Monoclinic CoNi3B2 from first principles

The starting structure is that of Ni2B (I4/mcm), with 1/4 of the Ni replaced by Co in one ordered arrangement.

VASP relaxed the cell in PBE, with PBE PAW potentials (B, Co, Ni), a 520 eV cutoff, Gaussian smearing of 0.1 eV. A copy was also relaxed with the machine-learned potential MACE-MPA-0.

Computing times, on virtual CPUs of a shared server
Method | k-points | One run
PBE (VASP) | 8×8×5 | 2.4 min on 16 CPUs
MACE-MPA-0 | n/a | under 1 s on 1 CPU
One run is the wall time to compute the 12-atom cell from scratch, at fixed geometry with those k-points, plus any analysis of its bands, orbitals and charges, which differs between methods.

The density of states is a broadened average over interpolated bands, and can be 20% or more from the value at the Fermi level itself. The spins were started parallel, and another order may lie lower.

Property | PBE | MACE-MPA-0
Formation energy (eV/atom) | −0.264 | −0.271
Spin moment per atom (μB) | 0.06 | n/a
Volume per atom (Å³) | 8.73 | 8.77
Bulk modulus (GPa) | n/a | 246
Density of states within 0.4 eV of E_F (states/eV per atom) | 0.83 | n/a

It has no band gap in PBE, and the states at the Fermi level are mainly Ni d and Co d.

At 0 K, MACE-MPA-0 finds no imaginary vibration in a supercell of 48 atoms.

data_CoNi3B2
_symmetry_space_group_name_H-M 'C2'
_symmetry_Int_Tables_number 5
_cell_length_a 6.534
_cell_length_b 4.972
_cell_length_c 6.532
_cell_angle_alpha 90
_cell_angle_beta 99.1
_cell_angle_gamma 90
loop_
_atom_site_label
_atom_site_fract_x
_atom_site_fract_y
_atom_site_fract_z
B1 0 0.3698 0
B2 0.2481 0.3767 0.2493
B3 0 0.8835 0.5
Co1 0.0397 0.2052 0.7096
Ni1 0.2106 0.0417 0.0403
Ni2 0.0401 0.7061 0.2102
Ni3 0.2929 0.0436 0.4577